Relaxed structures: Ga4SeS3

Sheets with different numbers of (100) layers were taken from layered Ga4SeS3, stacked as in the bulk. Indices refer to the conventional cell of the ordered crystal (C2/m). On the hexagonal axes of the simpler crystal in which S and Se aren't told apart, (100) is of the type {0001}. Each sheet stands free in vacuum, and its atoms and in-plane lattice relaxed.

Ga4SeS3 (C2/m), relaxed in HSE06+D3 (VASP):
{"group": "C2/m", "cell": {"a": 16.185, "b": 3.637, "c": 12.583, "beta": 97.48}, "sites": [["Ga", "4i", 0.0745, 0.5, 0.2604], ["Ga", "4i", 0.0762, 0, 0.5101], ["Ga", "4i", 0.0763, 0, 0.014], ["Ga", "4i", 0.0779, 0.5, 0.7673], ["S", "4i", 0.1399, 0.5, 0.4366], ["S", "4i", 0.1408, 0, 0.1906], ["S", "4i", 0.1425, 0.5, 0.9444], ["Se", "4i", 0.152, 0, 0.6921]]}

Ga4SeS3 (C2/m), relaxed in rVV10 (our DFT code):
{"group": "C2/m", "cell": {"a": 15.807, "b": 3.713, "c": 12.838, "beta": 97.8}, "sites": [["Ga", "4i", 0.0771, 0.5, 0.2608], ["Ga", "4i", 0.0789, 0, 0.5107], ["Ga", "4i", 0.079, 0, 0.0144], ["Ga", "4i", 0.0806, 0.5, 0.7679], ["S", "4i", 0.1453, 0.5, 0.4374], ["S", "4i", 0.1461, 0, 0.1913], ["S", "4i", 0.1479, 0.5, 0.9454], ["Se", "4i", 0.1582, 0, 0.6934]]}

Ga4SeS3 (C2/m), relaxed in r2SCAN+D3(BJ)-ATM (our DFT code):
{"group": "C2/m", "cell": {"a": 15.908, "b": 3.64, "c": 12.587, "beta": 97.6}, "sites": [["Ga", "4i", 0.0756, 0.5, 0.2606], ["Ga", "4i", 0.077, 0, 0.5104], ["Ga", "4i", 0.0771, 0, 0.014], ["Ga", "4i", 0.0784, 0.5, 0.7674], ["S", "4i", 0.142, 0.5, 0.437], ["S", "4i", 0.1429, 0, 0.1908], ["S", "4i", 0.1444, 0.5, 0.9446], ["Se", "4i", 0.1538, 0, 0.6926]]}

A sheet of Ga4SeS3 (C2/m), 1 layer, relaxed in HSE06+D3 (VASP):
16
Lattice="12.5798 0 0 0 3.636 0 0 0 17.9546" pbc="T T F"
Se 8.385 0 6.526
S 2.104 0 6.714
S 5.196 1.818 6.728
S 11.581 1.818 6.688
Ga 9.487 1.818 7.723
Ga 0.018 0 7.752
Ga 6.255 0 7.753
Ga 3.12 1.818 7.781
Ga 6.324 0 10.202
Ga 12.562 0 10.202
Ga 3.093 1.818 10.231
Ga 9.46 1.818 10.174
S 10.476 0 11.241
S 7.384 1.818 11.227
S 0.998 1.818 11.266
Se 4.195 0 11.428

A sheet of Ga4SeS3 (C2/m), 1 layer, relaxed in rVV10 (our DFT code):
16
Lattice="12.8164 0 0 0 3.7065 0 0 0 17.9546" pbc="T T F"
Se 8.543 0 6.485
S 2.145 0 6.689
S 5.291 1.853 6.703
S 11.802 1.853 6.661
Ga 0.02 0 7.742
Ga 6.374 0 7.741
Ga 9.665 1.853 7.707
Ga 3.178 1.853 7.775
Ga 6.443 0 10.213
Ga 12.796 0 10.213
Ga 3.151 1.853 10.247
Ga 9.638 1.853 10.179
S 10.672 0 11.265
S 1.014 1.853 11.294
S 7.525 1.853 11.252
Se 4.273 0 11.47

A sheet of Ga4SeS3 (C2/m), 1 layer, relaxed in r2SCAN+D3(BJ) (our DFT code):
16
Lattice="12.5658 0 0 0 3.6336 0 0 0 17.9546" pbc="T T F"
Se 8.376 0 6.536
S 2.102 0 6.723
S 5.19 1.817 6.737
S 11.569 1.817 6.697
Ga 9.476 1.817 7.732
Ga 0.018 0 7.762
Ga 6.249 0 7.762
Ga 3.116 1.817 7.792
Ga 6.316 0 10.192
Ga 12.547 0 10.192
Ga 3.09 1.817 10.223
Ga 9.449 1.817 10.162
S 10.463 0 11.231
S 7.376 1.817 11.217
S 0.997 1.817 11.257
Se 4.19 0 11.418

A sheet of Ga4SeS3 (C2/m), 1 layer, relaxed in r2SCAN+D3(BJ)-ATM (our DFT code):
16
Lattice="12.5726 0 0 0 3.6355 0 0 0 17.9546" pbc="T T F"
Se 8.381 0 6.537
S 2.103 0 6.724
S 5.193 1.818 6.738
S 11.575 1.818 6.698
Ga 9.481 1.818 7.732
Ga 0.018 0 7.762
Ga 6.253 0 7.762
Ga 3.118 1.818 7.792
Ga 6.32 0 10.192
Ga 12.554 0 10.192
Ga 3.092 1.818 10.223
Ga 9.455 1.818 10.163
S 10.469 0 11.23
S 7.38 1.818 11.216
S 0.997 1.818 11.256
Se 4.192 0 11.417

A sheet of Ga4SeS3 (C2/m), 2 layers, relaxed in HSE06+D3 (VASP):
32
Lattice="12.5858 0 0 0 3.6376 0 0 0 25.786" pbc="T T F"
Se 8.392 0 6.419
S 2.106 0 6.605
S 5.201 1.819 6.626
S 11.59 1.819 6.589
Ga 0.023 0 7.65
Ga 6.263 0 7.647
Ga 9.492 1.819 7.617
Ga 3.12 1.819 7.673
Ga 6.33 0 10.096
Ga 12.576 0 10.1
Ga 3.094 1.819 10.121
Ga 9.464 1.819 10.066
S 10.484 0 11.126
S 7.388 1.819 11.12
S 1.003 1.819 11.163
Se 4.198 0 11.31
Se 9.44 1.819 14.476
S 0.049 0 14.623
S 6.249 0 14.666
S 3.153 1.819 14.66
Ga 4.174 0 15.72
Ga 10.544 0 15.665
Ga 1.062 1.819 15.686
Ga 7.307 1.819 15.69
Ga 10.517 0 18.113
Ga 1.029 1.819 18.136
Ga 7.375 1.819 18.139
Ga 4.146 0 18.169
S 2.048 0 19.197
S 8.437 0 19.16
S 11.532 1.819 19.181
Se 5.246 1.819 19.367

A sheet of Ga4SeS3 (C2/m), 2 layers, relaxed in rVV10 (our DFT code):
32
Lattice="12.8276 0 0 0 3.71 0 0 0 25.786" pbc="T T F"
Se 8.553 0 6.483
S 2.143 0 6.68
S 5.296 1.855 6.706
S 11.813 1.855 6.673
Ga 0.026 0 7.748
Ga 6.382 0 7.74
Ga 9.671 1.855 7.707
Ga 3.175 1.855 7.767
Ga 6.447 0 10.212
Ga 12.818 0 10.22
Ga 3.148 1.855 10.238
Ga 9.641 1.855 10.178
S 10.683 0 11.257
S 1.019 1.855 11.305
S 7.527 1.855 11.256
Se 4.273 0 11.452
Se 9.627 1.855 14.334
S 0.054 0 14.481
S 6.372 0 14.53
S 3.216 1.855 14.529
Ga 10.752 0 15.548
Ga 4.259 0 15.608
Ga 1.082 1.855 15.566
Ga 7.452 1.855 15.574
Ga 10.725 0 18.019
Ga 1.046 1.855 18.038
Ga 7.518 1.855 18.046
Ga 4.229 0 18.079
S 2.087 0 19.113
S 8.604 0 19.08
S 11.757 1.855 19.106
Se 5.347 1.855 19.303

A sheet of Ga4SeS3 (C2/m), 2 layers, relaxed in r2SCAN+D3(BJ) (our DFT code):
32
Lattice="12.5687 0 0 0 3.6347 0 0 0 25.786" pbc="T T F"
Se 8.381 0 6.537
S 2.1 0 6.716
S 5.192 1.817 6.742
S 11.572 1.817 6.711
Ga 9.475 1.817 7.736
Ga 0.024 0 7.77
Ga 6.254 0 7.763
Ga 3.112 1.817 7.786
Ga 6.318 0 10.192
Ga 12.56 0 10.201
Ga 3.085 1.817 10.215
Ga 9.447 1.817 10.166
S 10.469 0 11.226
S 7.373 1.817 11.221
S 1.001 1.817 11.267
Se 4.188 0 11.4
Se 9.432 1.817 14.386
S 0.05 0 14.519
S 6.246 0 14.565
S 3.15 1.817 14.56
Ga 4.172 0 15.62
Ga 10.534 0 15.572
Ga 1.059 1.817 15.585
Ga 7.301 1.817 15.594
Ga 4.144 0 18.05
Ga 10.507 0 18
Ga 1.027 1.817 18.016
Ga 7.365 1.817 18.023
S 8.427 0 19.044
S 2.047 0 19.075
S 11.519 1.817 19.07
Se 5.239 1.817 19.249

A sheet of Ga4SeS3 (C2/m), 2 layers, relaxed in r2SCAN+D3(BJ)-ATM (our DFT code):
32
Lattice="12.5723 0 0 0 3.6356 0 0 0 25.786" pbc="T T F"
Se 8.383 0 6.505
S 2.102 0 6.685
S 5.194 1.818 6.709
S 11.576 1.818 6.676
Ga 0.023 0 7.736
Ga 6.256 0 7.731
Ga 9.479 1.818 7.702
Ga 3.114 1.818 7.755
Ga 9.451 1.818 10.133
Ga 6.32 0 10.16
Ga 12.563 0 10.167
Ga 3.087 1.818 10.184
S 10.472 0 11.194
S 1.001 1.818 11.233
S 7.376 1.818 11.189
Se 4.19 0 11.372
Se 9.434 1.818 14.414
S 0.05 0 14.553
S 6.247 0 14.597
S 3.151 1.818 14.592
Ga 10.536 0 15.602
Ga 1.061 1.818 15.619
Ga 7.303 1.818 15.626
Ga 4.172 0 15.653
Ga 10.509 0 18.031
Ga 1.028 1.818 18.05
Ga 4.144 0 18.084
Ga 7.368 1.818 18.055
S 2.047 0 19.11
S 8.429 0 19.077
S 11.522 1.818 19.101
Se 5.24 1.818 19.281
